Relaxed structures: Hf2TiO6

In Hf2TiO6, every Ti atom was replaced by Ge, Zr or Sn. Each began in the structure of Hf2TiO6, and the atoms and the lattice relaxed within its symmetry.

Hf2TiO6 (Immm), unstable to distortion according to a learned potential, relaxed in PBE (Quantum ESPRESSO):
{"group": "Immm", "cell": {"a": 3.562, "b": 5.013, "c": 10.584}, "sites": [["Hf", "4i", 0, 0, 0.1646], ["O", "4g", 0, 0.2592, 0], ["O", "8l", 0, 0.2463, 0.3374], ["Ti", "2c", 0, 0, 0.5]]}

Hf2GeO6 (Immm), unstable to distortion according to a learned potential, relaxed in PBE (Quantum ESPRESSO) (doubtful):
{"group": "Immm", "cell": {"a": 3.539, "b": 5.026, "c": 10.675}, "sites": [["Ge", "2c", 0, 0, 0.5], ["Hf", "4i", 0, 0, 0.1654], ["O", "4g", 0, 0.2603, 0], ["O", "8l", 0, 0.2441, 0.3378]]}

Hf2ZrO6 (Immm), unstable to distortion according to a learned potential, relaxed in PBE (Quantum ESPRESSO):
{"group": "Immm", "cell": {"a": 3.607, "b": 5.101, "c": 10.821}, "sites": [["Hf", "4i", 0, 0, 0.1669], ["O", "4g", 0, 0.2485, 0], ["O", "8l", 0, 0.2507, 0.3327], ["Zr", "2c", 0, 0, 0.5]]}

Hf2SnO6 (Immm), unstable to distortion according to a learned potential, relaxed in PBE (Quantum ESPRESSO):
{"group": "Immm", "cell": {"a": 3.575, "b": 5.113, "c": 10.967}, "sites": [["Hf", "4i", 0, 0, 0.1682], ["O", "4g", 0, 0.2483, 0], ["O", "8l", 0, 0.2494, 0.3326], ["Sn", "2c", 0, 0, 0.5]]}
